Relaxed structures: ScVSi4

Films of ScVSi4 with (110) faces were cut to different thicknesses. Each has the bulk's composition, and bare surfaces. Indices refer to the conventional cell of the ordered crystal (F222). The in-plane lattice was held at the bulk's, and all atoms relaxed.

ScVSi4 (F222), relaxed in PBEsol:
{"group": "F222", "cell": {"a": 4.795, "b": 8.231, "c": 8.563}, "sites": [["Sc", "4b", 0, 0, 0.5], ["Si", "8f", 0, 0.1604, 0], ["Si", "8i", 0.25, 0.0873, 0.25], ["V", "4d", 0.25, 0.25, 0.75]]}

The (110) surface of ScVSi4 (F222), 4.1 Å film, relaxed in PBEsol:
12
Lattice="8.5632 0 0 0 4.7628 0 0 0 16.4198" pbc="T T F"
Si 7.885 4.191 6.87
Sc 0.853 1.81 7.011
Si 6.578 1.811 7.084
Si 3.447 0.628 7.369
Si 3.447 2.993 7.369
V 5.619 4.192 7.954
V 1.338 4.192 8.466
Si 7.729 0.628 9.05
Si 7.729 2.993 9.051
Si 2.297 1.81 9.336
Sc 5.135 1.811 9.409
Si 3.603 4.193 9.55

The (110) surface of ScVSi4 (F222), 6.2 Å film, relaxed in PBEsol:
18
Lattice="8.5632 0 0 0 4.7628 0 0 0 18.4915" pbc="T T F"
Si 4.265 2.785 6.549
Si 2.189 4.495 6.643
Sc 8.534 1.189 6.913
V 6.376 3.576 7.545
Si 4.262 0.081 7.892
Si 2.109 2.301 7.888
Si 6.431 1.187 8.445
Si 0.093 3.632 8.351
V 2.122 0.032 9.246
Sc 4.287 2.414 9.246
Si 6.431 3.641 10.047
Si 0.093 1.196 10.141
Si 2.109 2.527 10.603
Si 4.262 4.747 10.6
V 6.376 1.252 10.947
Sc 8.534 3.638 11.579
Si 2.189 0.333 11.849
Si 4.265 2.043 11.943

The (110) surface of ScVSi4 (F222), 8.3 Å film, relaxed in PBEsol:
24
Lattice="8.5632 0 0 0 4.7628 0 0 0 20.5633" pbc="T T F"
Si 4.634 2.117 6.774
Si 2.02 4.455 6.757
Sc 8.429 1.216 6.913
V 6.361 3.599 7.514
Si 2.232 2.109 7.713
Si 4.197 4.673 7.85
Si 0.156 3.589 8.286
Si 6.415 1.193 8.542
V 2.151 0.027 9.358
Sc 4.226 2.352 9.419
Si 8.55 1.292 9.762
Si 6.289 3.695 9.974
Si 2.007 2.34 10.59
Si 4.268 4.743 10.802
Sc 8.507 3.683 11.144
V 6.432 1.245 11.205
Si 2.133 0.079 12.021
Si 4.438 2.446 12.277
Si 8.479 1.362 12.713
Si 6.513 3.926 12.85
V 2.08 2.436 13.049
Sc 4.147 0.056 13.65
Si 6.302 1.579 13.806
Si 0.353 3.918 13.79
